Relaxed structures: WMoS4

The amount of P in WMoS4 was varied, by putting it in place of one S atom (next to 3 Mo) in cells of 24 and 6 atoms. In each cell the atoms and the lattice relaxed.

P substituting for S (next to 3 Mo) in WMoS4 (P-6m2), 6.25% P, relaxed in PBE+D3(BJ) (GPAW):
{"group": "P3m1", "cell": {"a": 6.321, "c": 11.901}, "sites": [["Mo", "1b", "1/3", "2/3", 0.9969], ["Mo", "3d", 0.3334, 0.1667, 0.9978], ["P", "1a", 0, 0, 0.8654], ["S", "1a", 0, 0, 0.1284], ["S", "1b", "1/3", "2/3", 0.3706], ["S", "1b", "1/3", "2/3", 0.6342], ["S", "3d", 0.003, 0.5015, 0.1286], ["S", "3d", 0.3312, 0.1656, 0.6343], ["S", "3d", 0.334, 0.167, 0.37], ["S", "3d", 0.5004, 0.0007, 0.8674], ["W", "1a", 0, 0, 0.5017], ["W", "3d", 0.5001, 0.0003, 0.5027]]}

P substituting for S (next to 3 Mo) in WMoS4 (P-6m2), 25% P, spin-polarized, relaxed in PBE+D3(BJ) (GPAW):
6
Lattice="3.1415 0 0 -1.5707 2.7206 0 0 0 11.9117" pbc="T T T"
S 0 1.814 1.548
S 0 0 4.423
W 0 1.814 6.004
S 0 0 7.587
P 0 1.814 10.25
Mo 0 0 11.878
